Relaxed structures: MgCoCu2B

In MgCoCu2B, every Cu atom was replaced by Mn, Pd, Ir or Au. Each began in the structure of MgCoCu2B, and the atoms and the lattice relaxed within its symmetry.

MgCoCu2B (P4/mmm), relaxed in BEEF-vdW (VASP):
{"group": "P4/mmm", "cell": {"a": 4.004, "c": 3.863}, "sites": [["B", "1d", 0.5, 0.5, 0.5], ["Co", "1c", 0.5, 0.5, 0], ["Cu", "2e", 0, 0.5, 0.5], ["Mg", "1a", 0, 0, 0]]}

MgCoCu2B (P4/mmm), relaxed in HSE06 (our DFT code):
{"group": "P4/mmm", "cell": {"a": 3.96, "c": 3.801}, "sites": [["B", "1d", 0.5, 0.5, 0.5], ["Co", "1c", 0.5, 0.5, 0], ["Cu", "2e", 0, 0.5, 0.5], ["Mg", "1a", 0, 0, 0]]}

MgCoMn2B (P4/mmm), spin-polarized, relaxed in PBEsol (our DFT code):
{"group": "P4/mmm", "cell": {"a": 3.971, "c": 3.803}, "sites": [["B", "1d", 0.5, 0.5, 0.5], ["Co", "1c", 0.5, 0.5, 0], ["Mg", "1a", 0, 0, 0], ["Mn", "2e", 0, 0.5, 0.5]]}

MgCoMn2B (P4/mmm), spin-polarized, relaxed in BEEF-vdW (VASP):
{"group": "P4/mmm", "cell": {"a": 4.032, "c": 3.864}, "sites": [["B", "1d", 0.5, 0.5, 0.5], ["Co", "1c", 0.5, 0.5, 0], ["Mg", "1a", 0, 0, 0], ["Mn", "2e", 0, 0.5, 0.5]]}

MgCoMn2B (P4/mmm), spin-polarized, relaxed in HSE06 (our DFT code):
{"group": "P4/mmm", "cell": {"a": 4.267, "c": 3.835}, "sites": [["B", "1d", 0.5, 0.5, 0.5], ["Co", "1c", 0.5, 0.5, 0], ["Mg", "1a", 0, 0, 0], ["Mn", "2e", 0, 0.5, 0.5]]}

MgCoPd2B (P4/mmm), relaxed in PBEsol (our DFT code):
{"group": "P4/mmm", "cell": {"a": 4.124, "c": 3.804}, "sites": [["B", "1d", 0.5, 0.5, 0.5], ["Co", "1c", 0.5, 0.5, 0], ["Mg", "1a", 0, 0, 0], ["Pd", "2e", 0, 0.5, 0.5]]}

MgCoPd2B (P4/mmm), relaxed in BEEF-vdW (VASP):
{"group": "P4/mmm", "cell": {"a": 4.203, "c": 3.861}, "sites": [["B", "1d", 0.5, 0.5, 0.5], ["Co", "1c", 0.5, 0.5, 0], ["Mg", "1a", 0, 0, 0], ["Pd", "2e", 0, 0.5, 0.5]]}

MgCoPd2B (P4/mmm), relaxed in HSE06 (our DFT code):
{"group": "P4/mmm", "cell": {"a": 4.135, "c": 3.798}, "sites": [["B", "1d", 0.5, 0.5, 0.5], ["Co", "1c", 0.5, 0.5, 0], ["Mg", "1a", 0, 0, 0], ["Pd", "2e", 0, 0.5, 0.5]]}

MgCoIr2B (P4/mmm), relaxed in PBEsol (our DFT code):
{"group": "P4/mmm", "cell": {"a": 4.06, "c": 3.835}, "sites": [["B", "1d", 0.5, 0.5, 0.5], ["Co", "1c", 0.5, 0.5, 0], ["Ir", "2e", 0, 0.5, 0.5], ["Mg", "1a", 0, 0, 0]]}

MgCoIr2B (P4/mmm), relaxed in BEEF-vdW (VASP):
{"group": "P4/mmm", "cell": {"a": 4.115, "c": 3.894}, "sites": [["B", "1d", 0.5, 0.5, 0.5], ["Co", "1c", 0.5, 0.5, 0], ["Ir", "2e", 0, 0.5, 0.5], ["Mg", "1a", 0, 0, 0]]}

MgCoIr2B (P4/mmm), relaxed in HSE06 (our DFT code):
{"group": "P4/mmm", "cell": {"a": 4.048, "c": 3.843}, "sites": [["B", "1d", 0.5, 0.5, 0.5], ["Co", "1c", 0.5, 0.5, 0], ["Ir", "2e", 0, 0.5, 0.5], ["Mg", "1a", 0, 0, 0]]}

MgCoAu2B (P4/mmm), spin-polarized, unstable to distortion according to a learned potential, relaxed in PBEsol (our DFT code):
{"group": "P4/mmm", "cell": {"a": 4.307, "c": 3.844}, "sites": [["Au", "2e", 0, 0.5, 0.5], ["B", "1d", 0.5, 0.5, 0.5], ["Co", "1c", 0.5, 0.5, 0], ["Mg", "1a", 0, 0, 0]]}

MgCoAu2B (P4/mmm), spin-polarized, unstable to distortion according to a learned potential, relaxed in BEEF-vdW (VASP):
{"group": "P4/mmm", "cell": {"a": 4.389, "c": 3.926}, "sites": [["Au", "2e", 0, 0.5, 0.5], ["B", "1d", 0.5, 0.5, 0.5], ["Co", "1c", 0.5, 0.5, 0], ["Mg", "1a", 0, 0, 0]]}

MgCoAu2B (P4/mmm), spin-polarized, unstable to distortion according to a learned potential, relaxed in HSE06 (our DFT code):
{"group": "P4/mmm", "cell": {"a": 4.323, "c": 4.016}, "sites": [["Au", "2e", 0, 0.5, 0.5], ["B", "1d", 0.5, 0.5, 0.5], ["Co", "1c", 0.5, 0.5, 0], ["Mg", "1a", 0, 0, 0]]}

MgCoAu2B (P4/mmm), held on the lattice of MgCoCu2B, spin-polarized, relaxed in r2SCAN (our DFT code):
{"group": "P4/mmm", "cell": {"a": 3.94, "c": 3.807}, "sites": [["Au", "2e", 0, 0.5, 0.5], ["B", "1d", 0.5, 0.5, 0.5], ["Co", "1c", 0.5, 0.5, 0], ["Mg", "1a", 0, 0, 0]]}

MgCoAu2B (P4/mmm), held on the lattice of MgCoCu2B, spin-polarized, relaxed in PBEsol (our DFT code):
{"group": "P4/mmm", "cell": {"a": 3.929, "c": 3.798}, "sites": [["Au", "2e", 0, 0.5, 0.5], ["B", "1d", 0.5, 0.5, 0.5], ["Co", "1c", 0.5, 0.5, 0], ["Mg", "1a", 0, 0, 0]]}

MgCoAu2B (P4/mmm), held on the lattice of MgCoCu2B, spin-polarized, relaxed in BEEF-vdW (VASP):
{"group": "P4/mmm", "cell": {"a": 4.004, "c": 3.863}, "sites": [["Au", "2e", 0, 0.5, 0.5], ["B", "1d", 0.5, 0.5, 0.5], ["Co", "1c", 0.5, 0.5, 0], ["Mg", "1a", 0, 0, 0]]}

MgCoAu2B (P4/mmm), held on the lattice of MgCoCu2B, spin-polarized, relaxed in HSE06 (our DFT code):
{"group": "P4/mmm", "cell": {"a": 3.96, "c": 3.801}, "sites": [["Au", "2e", 0, 0.5, 0.5], ["B", "1d", 0.5, 0.5, 0.5], ["Co", "1c", 0.5, 0.5, 0], ["Mg", "1a", 0, 0, 0]]}
